Relaxed structures: MgMnCu2N

In MgMnCu2N, every Mn atom was replaced by Fe or Zn. Each began in the structure of MgMnCu2N, and the atoms and the lattice relaxed within its symmetry.

MgMnCu2N (P4/mmm), spin-polarized, relaxed in r2SCAN (VASP):
{"group": "P4/mmm", "cell": {"a": 4.046, "c": 3.803}, "sites": [["Cu", "2e", 0, 0.5, 0.5], ["Mg", "1a", 0, 0, 0], ["Mn", "1c", 0.5, 0.5, 0], ["N", "1d", 0.5, 0.5, 0.5]]}

MgMnCu2N (P4/mmm), spin-polarized, relaxed in PBEsol (VASP):
{"group": "P4/mmm", "cell": {"a": 3.996, "c": 3.738}, "sites": [["Cu", "2e", 0, 0.5, 0.5], ["Mg", "1a", 0, 0, 0], ["Mn", "1c", 0.5, 0.5, 0], ["N", "1d", 0.5, 0.5, 0.5]]}

MgMnCu2N (P4/mmm), spin-polarized, relaxed in TM (VASP):
{"group": "P4/mmm", "cell": {"a": 3.983, "c": 3.798}, "sites": [["Cu", "2e", 0, 0.5, 0.5], ["Mg", "1a", 0, 0, 0], ["Mn", "1c", 0.5, 0.5, 0], ["N", "1d", 0.5, 0.5, 0.5]]}

MgMnCu2N (P4/mmm), spin-polarized, relaxed in TPSS (VASP):
{"group": "P4/mmm", "cell": {"a": 4.032, "c": 3.799}, "sites": [["Cu", "2e", 0, 0.5, 0.5], ["Mg", "1a", 0, 0, 0], ["Mn", "1c", 0.5, 0.5, 0], ["N", "1d", 0.5, 0.5, 0.5]]}

MgFeCu2N (P4/mmm), spin-polarized, relaxed in PBEsol (VASP):
{"group": "P4/mmm", "cell": {"a": 3.985, "c": 3.669}, "sites": [["Cu", "2e", 0, 0.5, 0.5], ["Fe", "1c", 0.5, 0.5, 0], ["Mg", "1a", 0, 0, 0], ["N", "1d", 0.5, 0.5, 0.5]]}

MgFeCu2N (P4/mmm), spin-polarized, relaxed in TM (VASP):
{"group": "P4/mmm", "cell": {"a": 3.983, "c": 3.708}, "sites": [["Cu", "2e", 0, 0.5, 0.5], ["Fe", "1c", 0.5, 0.5, 0], ["Mg", "1a", 0, 0, 0], ["N", "1d", 0.5, 0.5, 0.5]]}

MgZnCu2N (P4/mmm), unstable to distortion according to a learned potential, relaxed in PBEsol (VASP):
{"group": "P4/mmm", "cell": {"a": 3.829, "c": 4.559}, "sites": [["Cu", "2e", 0, 0.5, 0.5], ["Mg", "1a", 0, 0, 0], ["N", "1d", 0.5, 0.5, 0.5], ["Zn", "1c", 0.5, 0.5, 0]]}

MgZnCu2N (P4/mmm), unstable to distortion according to a learned potential, relaxed in TM (VASP):
{"group": "P4/mmm", "cell": {"a": 3.876, "c": 4.397}, "sites": [["Cu", "2e", 0, 0.5, 0.5], ["Mg", "1a", 0, 0, 0], ["N", "1d", 0.5, 0.5, 0.5], ["Zn", "1c", 0.5, 0.5, 0]]}

MgZnCu2N (P4/mmm), unstable to distortion according to a learned potential, relaxed in TPSS (VASP):
{"group": "P4/mmm", "cell": {"a": 3.906, "c": 4.453}, "sites": [["Cu", "2e", 0, 0.5, 0.5], ["Mg", "1a", 0, 0, 0], ["N", "1d", 0.5, 0.5, 0.5], ["Zn", "1c", 0.5, 0.5, 0]]}
